Relaxed structures: HfZrTi2N4

In HfZrTi2N4, every Hf atom was replaced by Nb, Ta or W. Each began in the structure of HfZrTi2N4, and the atoms and the lattice relaxed within its symmetry.

NbZrTi2N4 (Pmm2), relaxed in r2SCAN:
{"group": "Pmm2", "cell": {"a": 3.01, "b": 5.311, "c": 5.222}, "sites": [["N", "2g", 0, 0.2386, 0.9945], ["N", "2h", 0.5, 0.2413, 0.5057], ["Nb", "1b", 0, 0.5, 0.6673], ["Ti", "1a", 0, 0, 0.3331], ["Ti", "1c", 0.5, 0, 0.8331], ["Zr", "1d", 0.5, 0.5, 0.1661]]}

NbZrTi2N4 (Pmm2), relaxed in PBEsol:
{"group": "Pmm2", "cell": {"a": 2.993, "b": 5.261, "c": 5.193}, "sites": [["N", "2g", 0, 0.2387, 0.9944], ["N", "2h", 0.5, 0.2418, 0.5057], ["Nb", "1b", 0, 0.5, 0.6677], ["Ti", "1a", 0, 0, 0.3335], ["Ti", "1c", 0.5, 0, 0.8326], ["Zr", "1d", 0.5, 0.5, 0.1661]]}

TaZrTi2N4 (Pmm2), relaxed in PBEsol:
{"group": "Pmm2", "cell": {"a": 2.993, "b": 5.258, "c": 5.196}, "sites": [["N", "2g", 0, 0.2394, 0.9923], ["N", "2h", 0.5, 0.2433, 0.5075], ["Ta", "1b", 0, 0.5, 0.6688], ["Ti", "1a", 0, 0, 0.3329], ["Ti", "1c", 0.5, 0, 0.8331], ["Zr", "1d", 0.5, 0.5, 0.1658]]}

WZrTi2N4 (Pmm2), relaxed in PBEsol:
{"group": "Pmm2", "cell": {"a": 2.947, "b": 5.317, "c": 5.125}, "sites": [["N", "2g", 0, 0.2415, 0.9891], ["N", "2h", 0.5, 0.2469, 0.5115], ["Ti", "1a", 0, 0, 0.3329], ["Ti", "1c", 0.5, 0, 0.8327], ["W", "1b", 0, 0.5, 0.6672], ["Zr", "1d", 0.5, 0.5, 0.1661]]}

NbZrTi2N4 (Pmm2), held on the lattice of HfZrTi2N4, relaxed in r2SCAN:
{"group": "Pmm2", "cell": {"a": 3.056, "b": 5.284, "c": 5.296}, "sites": [["N", "2g", 0, 0.2396, 0.9941], ["N", "2h", 0.5, 0.2422, 0.5061], ["Nb", "1b", 0, 0.5, 0.6674], ["Ti", "1a", 0, 0, 0.3332], ["Ti", "1c", 0.5, 0, 0.833], ["Zr", "1d", 0.5, 0.5, 0.166]]}

NbZrTi2N4 (Pmm2), held on the lattice of HfZrTi2N4, relaxed in PBEsol:
{"group": "Pmm2", "cell": {"a": 3.038, "b": 5.24, "c": 5.263}, "sites": [["N", "2g", 0, 0.2396, 0.9939], ["N", "2h", 0.5, 0.2426, 0.5061], ["Nb", "1b", 0, 0.5, 0.6677], ["Ti", "1a", 0, 0, 0.3338], ["Ti", "1c", 0.5, 0, 0.8325], ["Zr", "1d", 0.5, 0.5, 0.1659]]}
